Relaxed structures: NiBi2TiS6

In NiBi2TiS6, one Bi atom in 8 (site 2 of 2) was replaced by Ge, Hg or Pb. All runs used one cell of 40 atoms, in which the atoms and the lattice relaxed.

NiBi2TiS6 (R3), spin-polarized, not the ground state, relaxed in PBEsol:
{"group": "R3", "cell": {"a": 6.556, "c": 16.4}, "sites": [["Bi", "3a", 0, 0, 0.0025], ["Bi", "3a", 0, 0, 0.4982], ["Ni", "3a", 0, 0, 0.7135], ["S", "9b", 0.0785, 0.738, 0.7853], ["S", "9b", 0.0875, 0.3465, 0.2886], ["Ti", "3a", 0, 0, 0.2181]]}

Ge substituting for Bi (site 2 of 2) in NiBi2TiS6 (R3), 1 in 8, spin-polarized, not the ground state, relaxed in PBEsol:
{"group": "R3", "cell": {"a": 13.021, "c": 16.396}, "sites": [["Bi", "3a", 0, 0, 0.4964], ["Bi", "9b", 0.0018, 0.4994, 0.0015], ["Bi", "9b", 0.0041, 0.5025, 0.4981], ["Ge", "3a", 0, 0, 0.0221], ["Ni", "3a", 0, 0, 0.7116], ["Ni", "9b", 0.0075, 0.5026, 0.7125], ["S", "9b", 0.0014, 0.7031, 0.4513], ["S", "9b", 0.0019, 0.2077, 0.4529], ["S", "9b", 0.0041, 0.294, 0.9566], ["S", "9b", 0.0069, 0.8135, 0.9542], ["S", "9b", 0.0325, 0.1572, 0.1179], ["S", "9b", 0.0361, 0.8747, 0.6202], ["S", "9b", 0.1704, 0.041, 0.7828], ["S", "9b", 0.1777, 0.1297, 0.2889], ["Ti", "3a", 0, 0, 0.2199], ["Ti", "9b", 0.1661, 0.8282, 0.5516]]}

Hg substituting for Bi (site 2 of 2) in NiBi2TiS6 (R3), 1 in 8, spin-polarized, not the ground state, relaxed in PBEsol:
{"group": "R3", "cell": {"a": 13.058, "c": 16.194}, "sites": [["Bi", "3a", 0, 0, 0.4966], ["Bi", "9b", 0.0016, 0.4973, 0.4995], ["Bi", "9b", 0.0065, 0.5043, 0.9973], ["Hg", "3a", 0, 0, 0.9733], ["Ni", "3a", 0, 0, 0.713], ["Ni", "9b", 0.0048, 0.5009, 0.7148], ["S", "9b", 0.0024, 0.2922, 0.9597], ["S", "9b", 0.0028, 0.7025, 0.4516], ["S", "9b", 0.0046, 0.2074, 0.4535], ["S", "9b", 0.0081, 0.813, 0.9579], ["S", "9b", 0.0349, 0.8735, 0.6211], ["S", "9b", 0.0406, 0.1719, 0.1298], ["S", "9b", 0.1725, 0.0427, 0.7829], ["S", "9b", 0.1784, 0.129, 0.2913], ["Ti", "3a", 0, 0, 0.2026], ["Ti", "9b", 0.1673, 0.831, 0.5508]]}

Pb substituting for Bi (site 2 of 2) in NiBi2TiS6 (R3), 1 in 8, spin-polarized, not the ground state, relaxed in PBEsol:
{"group": "R3", "cell": {"a": 13.109, "c": 16.305}, "sites": [["Bi", "3a", 0, 0, 0.4978], ["Bi", "9b", 0.0013, 0.5017, 0.0011], ["Bi", "9b", 0.1665, 0.3356, 0.8319], ["Ni", "3a", 0, 0, 0.714], ["Ni", "9b", 0.1663, 0.3348, 0.0468], ["Pb", "3a", 0, 0, 0.9926], ["S", "9b", 0.003, 0.7063, 0.4522], ["S", "9b", 0.0047, 0.2067, 0.4522], ["S", "9b", 0.0067, 0.2962, 0.9556], ["S", "9b", 0.0069, 0.7915, 0.9568], ["S", "9b", 0.0369, 0.8777, 0.6224], ["S", "9b", 0.0379, 0.1666, 0.1215], ["S", "9b", 0.1706, 0.04, 0.7859], ["S", "9b", 0.1726, 0.1285, 0.2892], ["Ti", "3a", 0, 0, 0.2092], ["Ti", "9b", 0.1649, 0.8299, 0.5516]]}
